Relaxed structures from a DFT study of N on O's site in LiTaO3 (R3c)

They can include metastable forms and reference structures, such as a clean host or a free molecule. Learned potentials proposed many of the starting structures, and made any amorphous part.

A periodic cell (Li38NO113Ta38, charge +4, atomic moments summing to 0.8 μB), relaxed in r2SCAN:
190
Lattice="7.706 10.3812 4.6005 12.8434 -1.483 -4.6005 -5.1374 11.8642 -4.6005" pbc="T T T"
O 8.48 8.85 -7.525
O 8.615 11.67 -7.437
O 6.032 10.789 -7.272
Li 10.454 8.835 -6.891
Li 7.885 13.434 -6.897
Li 5.064 8.838 -6.75
Ta 7.945 10.149 -6.358
N 6.124 11.873 -6.422
Ta 10.264 5.97 -6.184
Ta 2.567 10.401 -6.199
Ta 10.26 14.849 -6.197
O 9.175 13.476 -5.263
O 12.164 3.002 -5.203
O 9.242 4.646 -5.234
O 6.79 5.72 -5.182
O 11.888 5.725 -5.183
O 4.537 7.498 -5.232
O 9.618 7.503 -5.232
O 1.55 9.079 -5.232
O 11.832 9.065 -5.212
O 6.729 9.183 -5.244
O -0.921 10.201 -5.19
O 4.184 10.171 -5.209
O 9.368 10.23 -5.18
O 1.916 11.927 -5.228
O 12.183 11.929 -5.209
O 4.108 13.511 -5.213
O 6.778 14.538 -5.206
O 11.901 14.624 -5.213
O 9.606 16.336 -5.192
O 11.818 17.928 -5.236
Li 10.255 3.132 -4.689
Li 2.594 7.436 -4.568
Li 12.841 7.417 -4.579
Li 10.258 11.892 -4.552
Li 12.778 16.299 -4.555
Li 7.682 16.38 -4.614
Li 7.707 7.424 -4.526
Li -0.015 11.88 -4.542
Li 4.947 11.864 -4.462
Ta 15.364 17.68 -3.989
Ta 7.72 4.437 -3.867
Ta 12.849 4.462 -3.899
Ta 0.04 8.933 -3.86
Ta 5.151 8.916 -3.871
Ta -2.576 13.341 -3.878
Ta 2.527 13.342 -3.888
Ta 12.809 13.39 -3.9
Ta 10.27 17.789 -3.854
Ta 10.296 8.883 -3.844
Ta 7.801 13.527 -3.774
O 8.622 -0.201 -2.968
O 8.688 12.032 -2.975
O 6.1 13.121 -2.992
O 5.778 1.53 -2.906
O 3.575 3.131 -2.919
O 8.787 3.074 -2.947
O 13.878 3.141 -2.942
O 11.22 4.096 -2.903
O 6.08 4.224 -2.905
O 8.371 5.948 -2.888
O 3.221 5.983 -2.901
O 13.461 5.969 -2.906
O 1.022 7.592 -2.917
O 6.173 7.588 -2.949
O 11.268 7.556 -2.908
O -1.621 8.68 -2.908
O 3.522 8.698 -2.901
O 8.635 8.681 -2.913
O 13.753 8.679 -2.913
O 10.908 10.435 -2.907
O 16.045 10.437 -2.917
O 0.651 10.455 -2.9
O 5.805 10.463 -2.946
O -1.575 12.023 -2.909
O 3.575 12.036 -2.932
O 13.799 12.024 -2.917
O 16.321 13.14 -2.943
O 0.902 13.152 -2.909
O 11.176 13.161 -2.922
O -1.95 14.863 -2.9
O 3.218 14.868 -2.907
O 13.491 14.89 -2.918
O 1.006 16.462 -2.935
O 6.174 16.471 -2.93
O 11.298 16.486 -2.91
O 16.423 16.473 -2.949
O 3.499 17.584 -2.909
O 8.628 17.612 -2.888
O 13.791 17.619 -2.899
O 10.918 19.331 -2.922
O 8.459 14.939 -2.842
O 11.044 1.104 -2.609
Li 7.713 1.478 -2.289
Li 5.159 5.938 -2.309
Li 10.298 5.935 -2.257
Li 0.003 5.957 -2.291
Li 2.576 10.393 -2.26
Li 7.726 10.382 -2.333
Li 12.799 10.357 -2.263
Li -0.022 14.826 -2.283
Li 5.17 14.831 -2.269
Li 15.438 14.84 -2.254
Li 7.734 19.317 -2.256
Li 15.382 5.939 -2.245
Li 10.355 14.875 -2.172
Ta 17.991 7.283 -1.671
Ta 15.294 11.891 -1.664
Ta 5.134 2.946 -1.586
Ta -0.022 2.986 -1.582
Ta 2.577 7.415 -1.579
Ta 7.716 7.403 -1.573
Ta 12.836 7.413 -1.565
Ta -0.008 11.886 -1.553
Ta 5.147 11.876 -1.6
Ta 10.277 11.889 -1.582
Ta 2.583 16.254 -1.614
Ta 12.873 16.318 -1.563
Ta 5.161 20.772 -1.558
Ta 10.222 3.02 -1.505
Ta 7.694 16.401 -1.513
O 1.91 0.047 -0.61
O 4.109 1.652 -0.603
O 1.602 2.746 -0.587
O 6.774 2.774 -0.605
O 4.467 4.487 -0.615
O 9.606 4.486 -0.573
O 1.544 6.097 -0.628
O 6.684 6.091 -0.628
O 11.805 6.083 -0.635
O 4.209 7.209 -0.597
O 9.347 7.202 -0.587
O 14.474 7.175 -0.617
O 7.051 8.934 -0.618
O 17.239 8.866 -0.625
O 1.937 8.961 -0.62
O 12.197 8.952 -0.621
O 19.509 10.538 -0.568
O 4.155 10.584 -0.593
O 9.26 10.557 -0.632
O 14.409 10.555 -0.623
O 1.643 11.669 -0.605
O 6.766 11.681 -0.584
O 11.907 11.67 -0.62
O 17.043 11.79 -0.618
O 4.523 13.412 -0.639
O 9.624 13.412 -0.615
O 14.765 13.401 -0.621
O 1.556 14.989 -0.614
O 6.702 15.02 -0.625
O 11.828 15.02 -0.614
O 4.208 16.128 -0.615
O 9.338 16.145 -0.567
O 1.878 17.824 -0.635
O 7.024 17.889 -0.59
O 4.11 19.44 -0.648
O 1.61 20.585 -0.582
Li 2.529 4.434 0.012
Li 7.671 4.471 0.047
Li 5.124 8.898 -0.046
Li 10.281 8.917 0.023
Li 2.593 13.354 -0.031
Li 7.688 13.384 0.037
Li 12.831 13.37 0.046
Li 15.279 8.836 0.052
Li 5.134 17.832 0.063
Ta 17.75 10.359 0.338
Ta 5.111 5.872 0.68
Ta 2.54 10.378 0.719
Ta 7.72 10.366 0.677
Ta 12.829 10.39 0.723
Ta 10.272 14.841 0.738
Ta 5.135 14.873 0.722
Ta 10.296 5.966 0.768
Li 5.137 11.85 1.627
O 3.49 5.718 1.708
O 5.805 7.425 1.681
O 10.949 7.474 1.704
O 3.579 9.058 1.67
O 8.708 9.077 1.704
O 13.848 9.065 1.658
O 6.088 10.153 1.718
O 11.189 10.178 1.684
O 6.138 13.52 1.662
O 8.625 14.602 1.706
O 5.785 16.371 1.702
O 8.308 11.857 1.759
Li 7.763 7.393 2.221
Li 10.263 11.873 2.324
Li 7.691 10.389 3.704

A periodic cell (Li16NO47Ta16, charge +5), relaxed in r2SCAN:
80
Lattice="5.1374 -8.8982 0 -5.1374 -8.8982 0 -5.1374 -2.9661 -9.201" pbc="T T T"
Li -2.658 -16.327 -9.135
Ta -5.136 -14.79 -8.509
Ta -7.719 -10.398 -8.457
Ta -2.651 -10.319 -8.538
Ta -5.157 -6.054 -8.504
Li -5.127 -17.753 -7.721
O -1.743 -11.83 -7.571
O -4.122 -16.087 -7.487
O -6.779 -15.096 -7.504
O -1.608 -15.013 -7.456
O -4.267 -10.622 -7.542
O -4.162 -7.321 -7.485
O -4.373 -4.518 -7.467
O -4.293 -19.501 -7.436
O -4.586 -13.35 -7.374
O -6.779 -11.701 -7.441
O -1.929 -8.952 -7.395
O -7.111 -8.854 -7.447
Li -7.585 -13.415 -6.928
Li -5.201 -8.954 -6.886
Li -2.72 -13.436 -6.812
Ta -0.176 -12.063 -6.638
Ta -2.567 -16.332 -6.168
Ta -5.168 -11.79 -6.17
Ta -2.659 -7.394 -6.212
Li -5.12 -14.651 -5.573
O -3.203 -14.754 -5.225
O -6.256 -13.094 -5.171
O -1.013 -13.03 -5.209
O -5.757 -10.249 -5.212
O -0.934 -7.433 -5.188
O -3.212 -5.834 -5.2
O -3.612 -17.628 -5.097
O -3.573 -12.058 -5.145
O -3.541 -8.708 -5.134
O -6.082 -7.574 -5.145
O -3.603 -3.03 -5.036
N 0.591 -11.13 -4.727
Li -0.036 -14.708 -4.597
Li -7.467 -10.184 -4.47
Li -2.802 -10.409 -4.382
Ta -2.638 -13.36 -3.86
Ta -5.122 -8.827 -3.886
Ta -0.055 -8.462 -3.925
Ta -2.463 -4.586 -3.754
O 0.617 -10.595 -3.591
O -1.558 -9.139 -3.002
O -1.677 -18.068 -2.898
O -1.565 -14.64 -2.92
O 0.935 -13.552 -2.904
O -1.964 -11.802 -2.908
O -4.138 -10.151 -2.857
O -1.979 -2.918 -2.862
O -4.237 -13.538 -2.825
O -4.499 -7.399 -2.787
O -1.591 -5.895 -2.797
O 0.737 -7.346 -2.731
Li -5.097 -11.828 -2.503
Li -2.476 -16.337 -2.285
Li -2.586 -7.516 -2.189
Li -0.122 -12.019 -2.137
Ta -0.013 -14.794 -1.6
Ta -2.554 -10.422 -1.568
Ta 2.74 -10.403 -1.454
Ta -0.009 -5.879 -1.507
Li -5.043 -8.778 -0.786
O 1.899 -8.858 -0.684
O -1.057 -16.109 -0.596
O -0.653 -13.279 -0.59
O -3.566 -11.692 -0.569
O 1.556 -11.661 -0.629
O -0.89 -10.56 -0.618
O -3.136 -8.815 -0.648
O -0.742 -4.361 -0.586
O -1.011 -7.19 -0.512
O -3.605 -6.126 -0.467
O 1.62 -6.048 -0.512
O -0.837 -1.599 -0.501
Li -2.521 -13.281 -0.028
Li -0.01 -8.858 -0.015

A periodic cell (Li16NO47Ta16, charge +5), relaxed in r2SCAN:
80
Lattice="5.1374 -8.8982 0 -5.1374 -8.8982 0 -5.1374 -2.9661 -9.201" pbc="T T T"
Li -2.636 -16.336 -9.141
Li -5.287 -11.948 -9.125
Ta -2.821 -10.405 -8.907
Ta -5.101 -14.858 -8.464
Ta -7.682 -10.404 -8.48
Ta -5.173 -6.039 -8.493
Li -4.957 -17.827 -8.064
O -4.076 -16.178 -7.503
O -6.669 -11.717 -7.513
O -4.16 -10.615 -7.503
O -4.074 -7.299 -7.485
O -4.205 -19.529 -7.402
O -6.739 -15.209 -7.412
O -1.584 -15.049 -7.404
O -4.522 -13.358 -7.421
O -7.041 -8.891 -7.448
O -4.259 -4.557 -7.441
O -1.876 -9.175 -7.159
Li -7.422 -13.431 -7.106
O -1.595 -11.238 -7.13
Li -5.098 -8.925 -6.906
Li -2.675 -13.555 -6.713
N -1.483 -10.15 -6.457
Ta 0.322 -12.145 -6.295
Ta -2.589 -16.396 -6.178
Ta -5.125 -11.828 -6.175
Ta -2.638 -7.285 -6.02
O -0.988 -13.039 -5.252
O -3.16 -14.799 -5.18
O -6.19 -13.183 -5.203
O -3.514 -12.054 -5.158
O -5.805 -10.341 -5.175
O -3.591 -8.731 -5.154
O -3.627 -17.641 -5.118
O -6.139 -7.627 -5.063
O -0.997 -7.641 -5.059
O -3.333 -5.843 -5.091
O -3.464 -3.097 -5.06
Li -5.107 -14.794 -4.921
Li -0.147 -14.798 -4.594
Li 2.55 -10.317 -4.57
Li -2.738 -10.367 -4.33
Ta -2.607 -13.308 -3.869
Ta -5.145 -8.924 -3.888
Ta -2.505 -4.437 -3.836
Ta 0.071 -8.731 -3.738
Li -2.437 -16.294 -3.11
O -1.52 -14.622 -2.94
O -4.226 -13.549 -2.876
O -1.915 -11.812 -2.892
O -4.132 -10.209 -2.856
O 1.012 -10.223 -2.925
O -1.603 -9.193 -2.926
O -1.6 -5.832 -2.873
O -1.614 -18.034 -2.795
O 0.971 -13.534 -2.805
O 0.76 -7.341 -2.764
O -1.848 -2.963 -2.815
O -4.548 -7.452 -2.738
Li -5.044 -11.839 -2.312
Li -0.001 -11.815 -2.329
Li -2.602 -7.534 -2.293
Ta 0.009 -14.778 -1.64
Ta 2.586 -10.482 -1.601
Ta -0.112 -5.871 -1.612
Ta -2.56 -10.416 -1.547
Li -5.133 -8.852 -0.883
O -3.642 -11.703 -0.617
O 1.535 -11.738 -0.596
O 1.756 -8.935 -0.608
O -3.159 -8.839 -0.619
O -0.983 -7.231 -0.573
O -0.724 -4.399 -0.563
O -0.674 -13.407 -0.459
O -0.971 -10.659 -0.506
O 1.596 -5.961 -0.541
O -1.04 -16.116 -0.435
O -3.593 -6.152 -0.449
O -0.997 -1.641 -0.446
Li -2.57 -13.185 -0.011

A periodic cell (Li38NO113Ta38, charge +5), relaxed in r2SCAN:
190
Lattice="7.706 10.3812 4.6005 12.8434 -1.483 -4.6005 -5.1374 11.8642 -4.6005" pbc="T T T"
O 8.54 8.808 -7.509
O 8.587 11.633 -7.447
O 6.066 10.999 -7.191
Li 10.502 8.807 -6.88
Li 5.015 8.755 -6.722
N 6.216 12.08 -6.53
Ta 8.03 10.106 -6.344
Ta 10.237 5.97 -6.189
Ta 2.575 10.401 -6.202
Ta 10.176 14.802 -6.189
O 6.731 9.22 -5.277
O 9.227 4.644 -5.227
O 6.782 5.72 -5.173
O 11.875 5.699 -5.187
O 4.536 7.501 -5.228
O 9.623 7.502 -5.223
O 1.563 9.092 -5.227
O 11.844 9.054 -5.195
O -0.924 10.206 -5.178
O 4.216 10.195 -5.228
O 9.419 10.226 -5.164
O 1.934 11.936 -5.237
O 12.171 11.922 -5.203
O 4.124 13.521 -5.207
O 9.182 13.463 -5.197
O 11.864 14.612 -5.223
O 9.596 16.327 -5.186
O 11.809 17.926 -5.234
O 11.801 0.187 -5.064
O 12.153 2.928 -5.102
O 6.728 14.625 -5.118
O 14.43 19.125 -5.146
Li 10.234 3.133 -4.681
Li 2.587 7.439 -4.563
Li 12.839 7.414 -4.581
Li 12.748 16.288 -4.581
Li 7.673 16.398 -4.598
Li 7.7 7.423 -4.498
Li 0.019 11.868 -4.541
Li 10.26 11.894 -4.512
Li 4.914 11.88 -4.382
Ta 15.355 17.679 -3.993
Ta 7.719 4.43 -3.86
Ta 12.82 4.487 -3.883
Ta 0.041 8.938 -3.86
Ta 5.137 8.921 -3.87
Ta -2.535 13.311 -3.893
Ta 2.519 13.352 -3.885
Ta 12.773 13.411 -3.92
Ta 10.264 17.778 -3.852
Ta 10.309 8.87 -3.817
Ta 7.788 13.539 -3.777
Li 13.05 1.478 -3.512
O 8.671 -0.195 -2.969
O 6.176 7.606 -2.957
O 6.082 13.104 -2.984
O 16.291 13.152 -2.951
O 16.413 16.463 -2.95
O 5.772 1.539 -2.901
O 3.549 3.131 -2.897
O 8.788 3.088 -2.929
O 13.844 3.13 -2.943
O 11.197 4.149 -2.859
O 6.065 4.23 -2.898
O 3.22 5.985 -2.892
O 8.356 5.955 -2.882
O 13.463 5.968 -2.889
O 11.273 7.538 -2.897
O 1.032 7.598 -2.92
O -1.612 8.658 -2.902
O 3.522 8.707 -2.895
O 8.636 8.679 -2.912
O 13.743 8.676 -2.898
O 10.897 10.428 -2.884
O 16.027 10.44 -2.919
O 0.645 10.46 -2.897
O 5.799 10.463 -2.935
O -1.582 12 -2.894
O 3.558 12.039 -2.92
O 8.663 12.036 -2.945
O 13.763 12.024 -2.928
O 0.894 13.15 -2.912
O 11.159 13.16 -2.911
O -1.98 14.843 -2.888
O 3.213 14.872 -2.898
O 13.475 14.893 -2.915
O 1.001 16.467 -2.933
O 6.155 16.49 -2.904
O 11.295 16.486 -2.9
O 3.489 17.602 -2.881
O 8.622 17.605 -2.882
O 13.793 17.624 -2.879
O 10.916 19.329 -2.922
O 8.442 14.931 -2.813
O 10.98 1.208 -2.63
Li 7.729 1.478 -2.28
Li 0 6.011 -2.295
Li 5.162 5.96 -2.295
Li 7.723 10.373 -2.346
Li 12.78 10.354 -2.257
Li -0.048 14.835 -2.28
Li 5.164 14.834 -2.273
Li 15.421 14.839 -2.251
Li 7.742 19.323 -2.261
Li 15.38 5.918 -2.228
Li 10.28 5.964 -2.237
Li 2.559 10.396 -2.245
Li 10.34 14.878 -2.179
Ta -0.042 3.007 -1.668
Ta 17.981 7.274 -1.676
Ta 15.245 11.903 -1.693
Ta 5.138 2.965 -1.594
Ta 2.562 7.414 -1.566
Ta 7.709 7.396 -1.562
Ta 5.137 11.877 -1.599
Ta 10.258 11.896 -1.573
Ta 2.566 16.259 -1.613
Ta 12.877 16.312 -1.564
Ta 5.159 20.771 -1.551
Ta 12.83 7.411 -1.547
Ta -0.005 11.882 -1.537
Ta 7.682 16.405 -1.505
Ta 10.212 3.1 -1.446
O 17.171 8.864 -0.672
O 17.013 11.824 -0.654
O 1.902 0.047 -0.608
O 4.098 1.654 -0.601
O 6.765 2.779 -0.597
O 4.455 4.484 -0.605
O 1.521 6.102 -0.623
O 6.667 6.101 -0.629
O 11.784 6.09 -0.616
O 4.2 7.207 -0.591
O 9.336 7.228 -0.569
O 14.465 7.166 -0.603
O 7.036 8.944 -0.612
O 1.929 8.965 -0.62
O 12.196 8.954 -0.608
O 4.159 10.592 -0.561
O 9.244 10.566 -0.609
O 14.402 10.561 -0.62
O 1.644 11.666 -0.602
O 11.893 11.673 -0.607
O 4.511 13.403 -0.619
O 9.607 13.412 -0.592
O 14.746 13.407 -0.619
O 1.538 14.999 -0.612
O 6.683 15.025 -0.615
O 11.818 15.018 -0.599
O 4.195 16.131 -0.604
O 1.86 17.827 -0.626
O 7.026 17.901 -0.586
O 4.099 19.441 -0.645
O 1.509 2.739 -0.499
O 9.539 4.543 -0.54
O 6.739 11.695 -0.539
O 9.325 16.144 -0.55
Li 5.103 8.886 -0.059
Li 7.677 13.396 -0.055
Li 2.52 4.442 0.006
Li 10.28 8.93 0.028
Li 2.574 13.352 -0.047
Li 12.827 13.365 0.038
Li 7.626 4.496 0.062
Li 15.239 8.828 0.05
Li 5.134 17.843 0.056
Ta 17.692 10.367 0.231
Ta 5.072 5.871 0.699
Ta 7.704 10.344 0.676
Ta 2.528 10.372 0.735
Ta 12.822 10.401 0.726
Ta 5.102 14.888 0.717
Ta 10.288 14.853 0.732
Ta 10.284 5.987 0.793
Li 5.112 11.838 1.386
O 3.469 5.7 1.71
O 5.802 7.422 1.689
O 10.952 7.49 1.718
O 3.57 9.043 1.666
O 8.696 9.079 1.718
O 13.864 9.082 1.659
O 6.081 10.159 1.74
O 11.187 10.177 1.694
O 6.102 13.51 1.677
O 8.61 14.626 1.734
O 5.779 16.356 1.721
O 8.291 11.843 1.807
Li 7.752 7.396 2.219
Li 10.265 11.857 2.3
Li 7.682 10.417 3.662

A periodic cell (Li16NO47Ta16, charge +4, atomic moments summing to 0.8 μB), relaxed in r2SCAN:
80
Lattice="5.1374 -8.8982 0 -5.1374 -8.8982 0 -5.1374 -2.9661 -9.201" pbc="T T T"
Li -2.642 -16.331 -9.128
Li -5.262 -11.932 -9.113
Ta -2.816 -10.385 -8.816
Ta -5.099 -14.845 -8.492
Ta -7.684 -10.366 -8.489
Ta -5.147 -6.032 -8.508
O -4.217 -19.51 -7.483
O -4.054 -16.135 -7.537
O -6.741 -15.253 -7.502
O -4.539 -13.318 -7.494
O -6.709 -11.71 -7.536
O -4.235 -10.585 -7.541
O -7.061 -8.853 -7.489
O -4.074 -7.298 -7.524
O -4.344 -4.493 -7.481
O -1.585 -15.013 -7.439
O -1.677 -11.511 -7.313
O -1.76 -9.333 -7.171
Li -7.467 -13.451 -7.017
Li -4.909 -17.723 -6.938
Li -2.655 -13.409 -6.767
Li -5.131 -8.916 -6.846
N -1.533 -10.452 -6.438
Ta 0.243 -12.075 -6.311
Ta -2.541 -16.31 -6.171
Ta -5.159 -11.827 -6.181
Ta -2.605 -7.375 -6.081
O -3.665 -17.65 -5.241
O -3.182 -14.766 -5.214
O -6.199 -13.186 -5.249
O -0.978 -13.046 -5.226
O -3.541 -12.077 -5.194
O -5.809 -10.322 -5.208
O -3.601 -8.748 -5.205
O -0.937 -7.699 -5.154
O -6.084 -7.615 -5.154
O -3.237 -5.887 -5.172
O -3.478 -3.099 -5.122
Li -5.116 -14.751 -4.781
Li -2.576 -19.196 -4.598
Li -0.057 -14.814 -4.498
Li -2.743 -10.396 -4.449
Ta -2.572 -13.31 -3.878
Ta -5.141 -8.898 -3.872
Ta -2.543 -4.436 -3.86
Ta 0.106 -8.726 -3.745
O -1.52 -14.616 -2.955
O 1.012 -10.221 -2.962
O -1.585 -9.136 -2.957
O -1.649 -18.03 -2.877
O 0.963 -13.558 -2.891
O -4.21 -13.539 -2.887
O -1.923 -11.777 -2.935
O -4.116 -10.201 -2.912
O -4.527 -7.384 -2.866
O -1.552 -5.809 -2.926
O -1.855 -2.954 -2.855
O 0.789 -7.322 -2.79
Li -2.396 -16.273 -2.582
Li -0.002 -11.856 -2.312
Li -5.036 -11.822 -2.339
Li -2.614 -7.461 -2.282
Ta 0.009 -14.799 -1.574
Ta 2.608 -10.469 -1.615
Ta -2.545 -10.37 -1.585
Ta -0.093 -5.856 -1.613
O -3.167 -8.806 -0.661
O -1.09 -16.129 -0.615
O -0.66 -13.3 -0.615
O -3.626 -11.662 -0.634
O 1.552 -11.722 -0.635
O -0.957 -10.616 -0.56
O 1.82 -8.9 -0.613
O -0.969 -7.22 -0.599
O -3.514 -6.136 -0.577
O -0.719 -4.379 -0.588
O 1.618 -5.962 -0.549
O -0.973 -1.64 -0.502
Li -5.099 -8.841 -0.409
Li -2.539 -13.163 -0.076

A periodic cell (Li38NO113Ta38, charge +4, atomic moments summing to 0.8 μB), relaxed in r2SCAN:
190
Lattice="7.706 10.3812 4.6005 12.8434 -1.483 -4.6005 -5.1374 11.8642 -4.6005" pbc="T T T"
O 8.469 8.868 -7.54
O 8.613 11.648 -7.487
O 6.031 10.761 -7.303
Li 10.46 8.841 -6.894
Li 7.914 13.414 -6.935
Li 5.072 8.843 -6.758
N 6.147 11.838 -6.444
Ta 7.954 10.159 -6.347
Ta 10.274 5.972 -6.191
Ta 2.569 10.401 -6.2
Ta 10.26 14.859 -6.198
O 9.178 13.471 -5.278
O 12.177 3.004 -5.213
O 9.253 4.65 -5.235
O 6.801 5.72 -5.187
O 11.899 5.728 -5.19
O 4.547 7.501 -5.237
O 9.627 7.509 -5.241
O 1.558 9.079 -5.236
O 11.846 9.065 -5.215
O 6.738 9.19 -5.242
O -0.917 10.202 -5.198
O 4.191 10.174 -5.215
O 9.392 10.235 -5.19
O 1.921 11.929 -5.231
O 12.19 11.93 -5.214
O 4.117 13.506 -5.22
O 6.784 14.537 -5.208
O 11.906 14.625 -5.221
O 9.612 16.336 -5.189
O 11.827 17.941 -5.237
Li 10.272 3.138 -4.697
Li 2.606 7.438 -4.565
Li 12.859 7.42 -4.593
Li 12.781 16.303 -4.558
Li 7.691 16.404 -4.572
Li 7.717 7.419 -4.524
Li -0.005 11.875 -4.549
Li 4.956 11.863 -4.452
Li 10.27 11.898 -4.549
Ta 15.365 17.674 -3.991
Ta 7.733 4.435 -3.869
Ta 12.856 4.464 -3.904
Ta 0.045 8.938 -3.862
Ta 5.157 8.918 -3.873
Ta -2.537 13.347 -3.889
Ta 2.538 13.34 -3.889
Ta 12.809 13.4 -3.906
Ta 10.283 17.795 -3.856
Ta 10.308 8.882 -3.845
Ta 7.809 13.528 -3.778
O 8.621 -0.188 -2.968
O 8.794 3.07 -2.95
O 13.889 3.138 -2.952
O 6.183 7.592 -2.953
O 5.807 10.467 -2.95
O 8.698 12.032 -2.984
O 6.109 13.116 -3
O 16.322 13.142 -2.954
O 5.781 1.534 -2.914
O 3.581 3.14 -2.918
O 11.224 4.088 -2.916
O 6.088 4.229 -2.907
O 8.379 5.948 -2.892
O 3.227 5.991 -2.906
O 13.471 5.964 -2.906
O 1.025 7.598 -2.916
O 11.278 7.554 -2.913
O -1.618 8.689 -2.914
O 3.527 8.699 -2.908
O 8.646 8.681 -2.918
O 13.765 8.677 -2.919
O 10.918 10.434 -2.91
O 16.053 10.441 -2.918
O 0.661 10.458 -2.905
O -1.562 12.02 -2.914
O 3.583 12.04 -2.937
O 13.793 12.025 -2.919
O 0.912 13.156 -2.911
O 11.18 13.166 -2.929
O -1.942 14.863 -2.902
O 3.225 14.874 -2.912
O 13.497 14.894 -2.922
O 1.013 16.467 -2.938
O 6.19 16.472 -2.94
O 11.308 16.49 -2.916
O 16.427 16.478 -2.948
O 3.509 17.585 -2.911
O 8.636 17.614 -2.894
O 13.794 17.622 -2.901
O 10.928 19.339 -2.927
O 8.469 14.941 -2.846
O 11.069 1.08 -2.614
Li 7.713 1.486 -2.279
Li 5.164 5.947 -2.309
Li 10.3 5.935 -2.259
Li 0.008 5.956 -2.289
Li 15.394 5.951 -2.262
Li 2.593 10.395 -2.25
Li 7.727 10.385 -2.306
Li 12.804 10.351 -2.267
Li -0.008 14.837 -2.275
Li 5.177 14.828 -2.276
Li 15.441 14.843 -2.253
Li 7.74 19.315 -2.258
Li 10.361 14.876 -2.175
Ta 15.287 11.9 -1.678
Ta -0.007 2.985 -1.589
Ta 5.151 2.956 -1.597
Ta 2.586 7.423 -1.579
Ta 7.721 7.414 -1.573
Ta 12.847 7.415 -1.571
Ta 0.006 11.889 -1.553
Ta 5.163 11.88 -1.587
Ta 10.276 11.884 -1.584
Ta 2.594 16.255 -1.617
Ta 12.88 16.322 -1.564
Ta 5.163 20.776 -1.568
Ta 10.235 3.018 -1.505
Ta 7.702 16.401 -1.514
O 4.53 13.428 -0.661
O 4.111 19.445 -0.654
O 1.928 0.05 -0.619
O 4.124 1.653 -0.611
O 1.608 2.743 -0.592
O 6.784 2.774 -0.612
O 4.477 4.49 -0.615
O 9.617 4.485 -0.577
O 1.553 6.1 -0.629
O 6.689 6.097 -0.629
O 11.812 6.085 -0.639
O 4.217 7.215 -0.597
O 9.355 7.201 -0.592
O 14.482 7.177 -0.619
O 7.064 8.943 -0.624
O 17.244 8.892 -0.646
O 1.94 8.964 -0.624
O 12.205 8.954 -0.629
O 19.495 10.543 -0.593
O 4.152 10.582 -0.617
O 9.263 10.561 -0.637
O 14.416 10.558 -0.629
O 1.654 11.677 -0.605
O 6.787 11.675 -0.604
O 11.913 11.671 -0.624
O 17.052 11.796 -0.64
O 9.635 13.418 -0.62
O 14.772 13.406 -0.628
O 1.562 14.993 -0.619
O 6.71 15.024 -0.627
O 11.836 15.024 -0.617
O 4.217 16.137 -0.616
O 9.347 16.15 -0.573
O 1.879 17.829 -0.639
O 7.032 17.891 -0.594
O 1.616 20.603 -0.57
Li 2.605 13.361 -0.06
Li 2.536 4.442 0.011
Li 7.681 4.474 0.043
Li 15.283 8.836 0.041
Li 5.137 8.916 -0.036
Li 10.28 8.923 0.016
Li 7.694 13.373 0.042
Li 12.84 13.368 0.035
Li 5.142 17.84 0.051
Ta 17.737 10.376 0.342
Ta 5.119 5.877 0.677
Ta 2.56 10.383 0.717
Ta 7.727 10.372 0.703
Ta 12.836 10.392 0.714
Ta 10.279 14.846 0.732
Ta 5.141 14.867 0.715
Ta 10.304 5.972 0.763
O 3.495 5.721 1.707
O 5.816 7.427 1.689
O 10.962 7.469 1.704
O 3.589 9.062 1.667
O 8.732 9.064 1.672
O 13.857 9.067 1.652
O 6.076 10.151 1.688
O 11.199 10.178 1.678
O 8.328 11.888 1.721
O 6.145 13.522 1.658
O 8.63 14.613 1.703
O 5.787 16.37 1.699
Li 5.158 11.858 1.878
Li 7.782 7.397 2.222
Li 10.269 11.868 2.314
Ta 5.165 8.774 2.928
Li 7.725 10.412 4.138
